Crystal record: ZrSi5Ge6 (Cm)

ZrSi5Ge6 was derived from SnSi5Ge6 (Cm; itself made from SiGe by substitution) by replacing Sn by Zr.

Method
We optimised the atoms and lattice with plane-wave r2SCAN in VASP, keeping the symmetry. We then ran the hybrid HSE06 (VASP) on the result. For comparison we relaxed it with the machine-learned potential SevenNet-l3i5.

Computing times, on virtual CPUs of a shared Intel Xeon server
Method | k-points | One run
r2SCAN (VASP) | 7×4×7 | not given
r2SCAN (GPAW) | 7×4×7 | 19 min on 8 CPUs
HSE06 (VASP) | 4×2×4 | not given
SevenNet-l3i5 | n/a | under 1 s on 1 CPU
One run is the wall time to compute the 12-atom cell from scratch, at fixed geometry with those k-points, plus any analysis of its bands, orbitals and charges, which differs between methods.

An atom moved by 1.2 Å as the cell relaxed, so its bonds may not be those that it was built with.

Properties
Method | Band gap (eV) | Formation energy (eV/atom) | Volume per atom (Å³) | Bulk modulus (GPa)
r2SCAN | 0.04 | 0.099 | 21.19 | n/a
HSE06 | 0.21 | n/a | n/a | n/a
SevenNet-l3i5 | n/a | 0.078 | 21.64 | 66

The tight-binding model GFN1-xTB has no result, as it failed a test of convergence.

Stability
At 0 K, SevenNet-l3i5 finds no imaginary vibration in a supercell of 24 atoms. In r2SCAN it is unstable against its elements.

Structure
data_ZrSi5Ge6
_symmetry_space_group_name_H-M 'Cm'
_symmetry_Int_Tables_number 8
_cell_length_a 17.704
_cell_length_b 3.945
_cell_length_c 7.636
_cell_angle_alpha 90
_cell_angle_beta 107.53
_cell_angle_gamma 90
loop_
_atom_site_label
_atom_site_fract_x
_atom_site_fract_y
_atom_site_fract_z
Si1 0.0139 0 0.0215
Si2 0.3344 0 0.1184
Si3 0.3319 0 0.6431
Si4 0.9831 0 0.4947
Si5 0.6532 0 0.8292
Ge1 0.6008 0 0.1041
Ge2 0.2535 0 0.3144
Ge3 0.9144 0 0.1767
Ge4 0.9161 0 0.7202
Ge5 0.5597 0 0.5243
Ge6 0.2351 0 0.8255
Zr1 0.7039 0 0.4779